Relaxed structures: Al2Ga2PAs3

One point defect at a time was put into Al2Ga2PAs3: Al-on-As antisite (site 1 of 3); Al vacancy (next to 4 As). The perfect cell has 32 atoms. Its lattice was held, and the atoms relaxed.

A neutral Al-on-As antisite (site 1 of 3) in Al2Ga2PAs3 (Pm), 32-atom cell, spin-polarized, relaxed in PBEsol (VASP):
32
Lattice="-5.6081 7.9425 0.0013 -5.6081 -7.9425 0.0013 5.6063 0 7.9498" pbc="T T T"
As -4.173 -3.957 0.006
As -9.781 -0.014 0.007
Al -8.373 1.986 0.031
Al -2.895 1.986 0.052
Al -5.592 -3.957 2.015
As -7.008 -1.976 2.017
As -1.399 -1.996 2.016
Al 0.016 -0.014 2.013
As -1.403 1.986 1.998
Al -5.587 0.007 2.074
As -7.027 1.986 2.095
Al -5.587 3.964 2.074
Ga -2.986 -5.957 4.037
P -4.244 -3.947 3.956
Ga -2.856 -2.007 3.976
P -4.163 -0.019 3.973
P 1.364 -0.024 3.955
Ga -2.871 1.986 3.982
P -4.163 3.99 3.973
Ga -2.856 5.979 3.976
Al -1.36 -5.957 5.882
Ga 0.08 -3.976 5.907
As -1.385 -2.006 5.925
Ga -5.528 0.005 5.909
Ga 0.004 -0.005 5.881
As -1.403 1.986 5.939
Ga 0.004 3.976 5.881
As -1.385 5.977 5.925
Al -2.76 -1.997 7.945
Al 2.848 -1.975 7.944
As 1.355 -0.031 7.938
As 1.355 4.002 7.938

A neutral Al vacancy (next to 4 As) in Al2Ga2PAs3 (Pm), 32-atom cell, spin-polarized, relaxed in PBEsol (VASP):
31
Lattice="-5.6081 7.9425 0.0013 -5.6081 -7.9425 0.0013 5.6063 0 7.9498" pbc="T T T"
Al -2.796 -2.057 0.002
Al -8.404 -1.915 0.003
Al -2.781 1.986 0.001
As -7.151 1.986 1.827
Al -5.543 -3.992 2.011
As -6.998 -1.987 2.012
As -1.39 -1.984 2.011
Al 0.065 0.021 2.01
Al -5.628 0.052 2.029
Al -5.628 3.919 2.029
As -1.402 1.986 2.052
Ga -2.857 -5.957 3.904
P -4.208 -3.985 3.983
Ga -2.874 -1.986 3.983
P -4.213 0.013 3.974
P 1.4 0.014 3.981
P -4.213 3.959 3.974
Ga -2.874 5.957 3.983
Ga -2.863 1.986 4.057
As -1.394 -5.957 5.906
Ga 0.071 -3.991 5.937
As -1.384 -1.982 5.947
Ga -5.537 0.02 5.939
Ga -0.012 0.052 5.915
Ga -0.012 3.919 5.915
As -1.384 5.953 5.947
As -1.533 1.986 6.133
As 1.506 -4.159 7.94
As 1.387 -0.022 7.945
As -4.102 0.188 7.941
As 1.387 3.994 7.945
